Relaxed structures: SrPdF6

Films of SrPdF6 with (11-20) faces were cut to different thicknesses. Each has the bulk's composition, and bare surfaces. Indices refer to the conventional cell of the ordered crystal (R-3m). The in-plane lattice was held at the bulk's, and all atoms relaxed.

SrPdF6 (R-3m), relaxed in HSE06:
{"group": "R-3m", "cell": {"a": 7.301, "c": 6.954}, "sites": [["F", "18h", 0.0989, 0.5495, 0.3371], ["Pd", "3b", 0, 0, 0.5], ["Sr", "3a", 0, 0, 0]]}

SrPdF6 (R-3m), relaxed in r2SCAN+rVV10:
{"group": "R-3m", "cell": {"a": 7.178, "c": 6.894}, "sites": [["F", "18h", 0.0943, 0.5472, 0.3406], ["Pd", "3b", 0, 0, 0.5], ["Sr", "3a", 0, 0, 0]]}

The (11-20) surface of SrPdF6 (R-3m), 3.6 Å film, relaxed in HSE06:
8
Lattice="4.8113 0.0065 0 -1.4706 6.0909 0 0 0 15.5715" pbc="T T F"
F 3.397 1.007 6.503
F -0.056 5.091 6.503
Pd 2.406 0.003 7.786
F 1.253 1.534 7.786
Sr -0.735 3.045 7.786
F 2.088 4.563 7.786
F 3.397 1.007 9.069
F -0.056 5.091 9.069

The (11-20) surface of SrPdF6 (R-3m), 3.6 Å film, relaxed in PBEsol:
8
Lattice="4.7728 0.0006 0 -1.4662 6.0345 0 0 0 15.5715" pbc="T T F"
F 3.424 0.975 6.495
F -0.117 5.06 6.495
Pd 2.386 0 7.786
F 1.304 1.6 7.786
Sr -0.733 3.017 7.786
F 2.002 4.435 7.786
F 3.424 0.975 9.076
F -0.117 5.06 9.076

The (11-20) surface of SrPdF6 (R-3m), 3.6 Å film, relaxed in r2SCAN:
8
Lattice="4.7724 0.0166 0 -1.4458 6.0549 0 0 0 15.5715" pbc="T T F"
F 3.446 0.963 6.498
F -0.119 5.108 6.498
Pd 2.386 0.008 7.786
F 1.33 1.627 7.786
Sr -0.723 3.027 7.786
F 1.996 4.444 7.786
F 3.446 0.963 9.074
F -0.119 5.108 9.074

The (11-20) surface of SrPdF6 (R-3m), 3.6 Å film, relaxed in r2SCAN+rVV10:
8
Lattice="4.7382 0.024 0 -1.4259 6.0213 0 0 0 15.5715" pbc="T T F"
F 3.446 0.947 6.5
F -0.134 5.099 6.5
Pd 2.369 0.012 7.786
F 1.348 1.649 7.786
Sr -0.713 3.011 7.786
F 1.964 4.396 7.786
F 3.446 0.947 9.072
F -0.134 5.099 9.072

The (11-20) surface of SrPdF6 (R-3m), 7.3 Å film, relaxed in HSE06:
16
Lattice="4.8113 0.0065 0 -1.4706 6.0909 0 0 0 19.1965" pbc="T T F"
F 3.537 0.864 6.436
F -0.196 5.234 6.436
Pd 2.406 0.003 7.668
F 1.476 1.673 7.663
F 1.864 4.424 7.663
Sr -0.735 3.045 7.974
F 3.555 0.787 9.001
F -0.214 5.311 9.001
F 0.521 2.265 10.195
F 2.819 3.832 10.195
Sr 0 0 11.223
F 2.6 1.379 11.534
Pd 1.67 3.049 11.529
F 0.741 4.719 11.534
F 0.539 2.188 12.761
F 2.802 3.909 12.761

The (11-20) surface of SrPdF6 (R-3m), 7.3 Å film, relaxed in PBEsol:
16
Lattice="4.7728 0.0006 0 -1.4662 6.0345 0 0 0 19.1965" pbc="T T F"
F 3.546 0.858 6.455
F -0.24 5.177 6.455
Pd 2.386 0 7.69
F 1.5 1.709 7.682
F 1.806 4.326 7.682
Sr -0.733 3.017 7.973
F 3.554 0.776 9.027
F -0.247 5.259 9.027
F 0.486 2.241 10.17
F 2.821 3.794 10.17
Sr 0 0 11.224
F 2.539 1.309 11.515
Pd 1.653 3.018 11.506
F 0.767 4.726 11.515
F 0.493 2.16 12.742
F 2.813 3.875 12.742

The (11-20) surface of SrPdF6 (R-3m), 7.3 Å film, relaxed in r2SCAN:
16
Lattice="4.7724 0.0166 0 -1.4458 6.0549 0 0 0 19.1965" pbc="T T F"
F 3.549 0.857 6.453
F -0.223 5.215 6.453
Pd 2.386 0.008 7.69
F 1.497 1.716 7.682
F 1.829 4.356 7.682
Sr -0.723 3.027 7.971
F 3.555 0.779 9.031
F -0.229 5.292 9.031
F 0.494 2.265 10.166
F 2.833 3.807 10.166
Sr 0 0 11.225
F 2.552 1.328 11.514
Pd 1.663 3.036 11.507
F 0.774 4.743 11.514
F 0.5 2.187 12.744
F 2.826 3.884 12.744

The (11-20) surface of SrPdF6 (R-3m), 7.3 Å film, relaxed in r2SCAN+rVV10:
16
Lattice="4.7382 0.024 0 -1.4259 6.0213 0 0 0 19.1965" pbc="T T F"
F 3.537 0.854 6.468
F -0.225 5.191 6.468
Pd 2.369 0.012 7.703
F 1.493 1.722 7.694
F 1.819 4.324 7.694
Sr -0.713 3.011 7.976
F 3.538 0.776 9.043
F -0.225 5.269 9.043
F 0.487 2.258 10.154
F 2.825 3.787 10.154
Sr 0 0 11.22
F 2.532 1.313 11.502
Pd 1.656 3.023 11.493
F 0.78 4.732 11.502
F 0.488 2.181 12.729
F 2.824 3.865 12.729

The (11-20) surface of SrPdF6 (R-3m), 10.9 Å film, relaxed in HSE06:
24
Lattice="4.8113 0.0065 0 -1.4706 6.0909 0 0 0 22.8216" pbc="T T F"
F 3.534 0.872 6.41
F -0.193 5.226 6.41
F 1.473 1.672 7.64
F 1.867 4.425 7.64
Pd 2.406 0.003 7.65
Sr -0.735 3.045 7.863
F 3.555 0.796 8.971
F -0.214 5.302 8.971
F 0.462 2.344 10.132
F 2.879 3.753 10.132
Sr 0 0 11.411
F 2.424 1.307 11.411
Pd 1.67 3.049 11.411
F 0.917 4.791 11.411
F 0.462 2.344 12.69
F 2.879 3.753 12.69
F 3.555 0.796 13.85
F -0.214 5.302 13.85
Sr -0.735 3.045 14.959
Pd 2.406 0.003 15.172
F 1.473 1.672 15.182
F 1.867 4.425 15.182
F 3.534 0.872 16.412
F -0.193 5.226 16.412

The (11-20) surface of SrPdF6 (R-3m), 10.9 Å film, relaxed in PBEsol:
24
Lattice="4.7728 0.0006 0 -1.4662 6.0345 0 0 0 22.8216" pbc="T T F"
F 3.544 0.86 6.45
F -0.238 5.175 6.45
Pd 2.386 0 7.695
F 1.502 1.71 7.681
F 1.805 4.325 7.681
Sr -0.733 3.017 7.895
F 3.558 0.781 9.02
F -0.252 5.254 9.02
F 0.432 2.302 10.129
F 2.875 3.734 10.129
Sr 0 0 11.411
F 2.391 1.253 11.411
Pd 1.653 3.018 11.411
F 0.916 4.782 11.411
F 0.432 2.302 12.693
F 2.875 3.734 12.693
F 3.558 0.781 13.801
F -0.252 5.254 13.801
Sr -0.733 3.017 14.926
Pd 2.386 0 15.127
F 1.502 1.71 15.14
F 1.805 4.325 15.14
F 3.544 0.86 16.371
F -0.238 5.175 16.371

The (11-20) surface of SrPdF6 (R-3m), 10.9 Å film, relaxed in r2SCAN:
24
Lattice="4.7724 0.0166 0 -1.4458 6.0549 0 0 0 22.8216" pbc="T T F"
F 3.55 0.856 6.459
F -0.223 5.216 6.459
Pd 2.386 0.008 7.706
F 1.504 1.72 7.691
F 1.822 4.351 7.691
Sr -0.723 3.027 7.898
F 3.563 0.78 9.034
F -0.237 5.291 9.034
F 0.442 2.327 10.125
F 2.885 3.744 10.125
Sr 0 0 11.411
F 2.406 1.274 11.411
Pd 1.663 3.036 11.411
F 0.921 4.798 11.411
F 0.442 2.327 12.697
F 2.885 3.744 12.697
F 3.563 0.78 13.788
F -0.237 5.291 13.788
Sr -0.723 3.027 14.923
Pd 2.386 0.008 15.116
F 1.504 1.72 15.131
F 1.822 4.351 15.131
F 3.55 0.856 16.362
F -0.223 5.216 16.362

The (11-20) surface of SrPdF6 (R-3m), 10.9 Å film, relaxed in r2SCAN+rVV10:
24
Lattice="4.7382 0.024 0 -1.4259 6.0213 0 0 0 22.8216" pbc="T T F"
F 3.538 0.851 6.491
F -0.226 5.194 6.491
Pd 2.369 0.012 7.736
F 1.503 1.727 7.72
F 1.809 4.318 7.72
Sr -0.713 3.011 7.921
F 3.548 0.775 9.063
F -0.236 5.27 9.063
F 0.437 2.314 10.127
F 2.875 3.731 10.127
Sr 0 0 11.411
F 2.396 1.263 11.411
Pd 1.656 3.023 11.411
F 0.916 4.782 11.411
F 0.437 2.314 12.694
F 2.875 3.731 12.694
F 3.548 0.775 13.759
F -0.236 5.27 13.759
Sr -0.713 3.011 14.901
Pd 2.369 0.012 15.086
F 1.503 1.727 15.102
F 1.809 4.318 15.102
F 3.538 0.851 16.331
F -0.226 5.194 16.331

The (11-20) surface of SrPdF6 (R-3m), 14.5 Å film, relaxed in HSE06:
32
Lattice="4.8113 0.0065 0 -1.4706 6.0909 0 0 0 26.4466" pbc="T T F"
F 3.537 0.865 6.403
F -0.197 5.232 6.403
Pd 2.406 0.003 7.641
F 1.48 1.675 7.632
F 1.861 4.422 7.632
Sr -0.735 3.045 7.871
F 3.559 0.788 8.964
F -0.219 5.309 8.964
F 0.458 2.353 10.121
F 2.883 3.744 10.121
Sr 0 0 11.33
F 2.409 1.3 11.404
Pd 1.67 3.049 11.411
F 0.932 4.797 11.404
F 0.453 2.361 12.685
F 2.888 3.737 12.685
F 3.623 0.691 13.761
F -0.283 5.406 13.761
Pd 2.406 0.003 15.036
F 1.667 1.751 15.043
F 1.674 4.346 15.043
Sr -0.735 3.045 15.116
F 3.618 0.699 16.325
F -0.277 5.399 16.325
F 0.517 2.264 17.482
F 2.824 3.833 17.482
Sr 0 0 18.575
F 2.596 1.377 18.815
Pd 1.67 3.049 18.806
F 0.745 4.721 18.815
F 0.539 2.187 20.044
F 2.802 3.91 20.044

The (11-20) surface of SrPdF6 (R-3m), 14.5 Å film, relaxed in PBEsol:
32
Lattice="4.7728 0.0006 0 -1.4662 6.0345 0 0 0 26.4466" pbc="T T F"
F 3.546 0.857 6.455
F -0.239 5.178 6.455
Pd 2.386 0 7.699
F 1.505 1.711 7.687
F 1.802 4.324 7.687
Sr -0.733 3.017 7.913
F 3.56 0.778 9.026
F -0.253 5.257 9.026
F 0.43 2.309 10.135
F 2.877 3.726 10.135
Sr 0 0 11.356
F 2.38 1.249 11.421
Pd 1.653 3.018 11.427
F 0.926 4.786 11.421
F 0.423 2.315 12.704
F 2.884 3.72 12.704
F 3.617 0.702 13.742
F -0.31 5.333 13.742
Pd 2.386 0 15.019
F 1.659 1.769 15.026
F 1.647 4.266 15.026
Sr -0.733 3.017 15.091
F 3.61 0.708 16.311
F -0.303 5.327 16.311
F 0.48 2.24 17.421
F 2.827 3.795 17.421
Sr 0 0 18.534
Pd 1.653 3.018 18.748
F 2.535 1.307 18.76
F 0.772 4.728 18.76
F 0.494 2.161 19.991
F 2.812 3.874 19.991

The (11-20) surface of SrPdF6 (R-3m), 14.5 Å film, relaxed in r2SCAN:
32
Lattice="4.7724 0.0166 0 -1.4458 6.0549 0 0 0 26.4466" pbc="T T F"
F 3.55 0.854 6.466
F -0.223 5.217 6.466
Pd 2.386 0.008 7.711
F 1.504 1.72 7.698
F 1.822 4.352 7.698
Sr -0.723 3.027 7.919
F 3.564 0.778 9.041
F -0.237 5.293 9.041
F 0.441 2.335 10.137
F 2.886 3.737 10.137
Sr 0 0 11.359
F 2.394 1.269 11.426
Pd 1.663 3.036 11.434
F 0.932 4.803 11.426
F 0.432 2.341 12.714
F 2.895 3.73 12.714
F 3.618 0.703 13.733
F -0.291 5.369 13.733
Pd 2.386 0.008 15.013
F 1.655 1.775 15.02
F 1.671 4.296 15.02
Sr -0.723 3.027 15.088
F 3.609 0.709 16.309
F -0.282 5.362 16.309
F 0.485 2.266 17.406
F 2.841 3.806 17.406
Sr 0 0 18.528
F 2.545 1.324 18.748
Pd 1.663 3.036 18.736
F 0.781 4.747 18.748
F 0.5 2.19 19.981
F 2.827 3.882 19.981

The (11-20) surface of SrPdF6 (R-3m), 14.5 Å film, relaxed in r2SCAN+rVV10:
32
Lattice="4.7382 0.024 0 -1.4259 6.0213 0 0 0 26.4466" pbc="T T F"
F 3.537 0.851 6.509
F -0.225 5.195 6.509
F 1.5 1.726 7.739
F 1.812 4.319 7.739
Pd 2.369 0.012 7.753
Sr -0.713 3.011 7.951
F 3.547 0.776 9.081
F -0.235 5.27 9.081
F 0.437 2.322 10.155
F 2.876 3.724 10.155
Sr 0 0 11.379
F 2.385 1.259 11.442
Pd 1.656 3.023 11.45
F 0.927 4.787 11.442
F 0.426 2.328 12.727
F 2.886 3.717 12.727
F 3.599 0.706 13.719
F -0.287 5.339 13.719
Pd 2.369 0.012 14.997
F 1.64 1.776 15.005
F 1.672 4.269 15.005
Sr -0.713 3.011 15.068
F 3.589 0.713 16.292
F -0.276 5.332 16.292
F 0.478 2.259 17.365
F 2.834 3.786 17.365
Sr 0 0 18.495
F 2.525 1.309 18.707
Pd 1.656 3.023 18.694
F 0.788 4.737 18.707
F 0.488 2.184 19.938
F 2.824 3.861 19.938
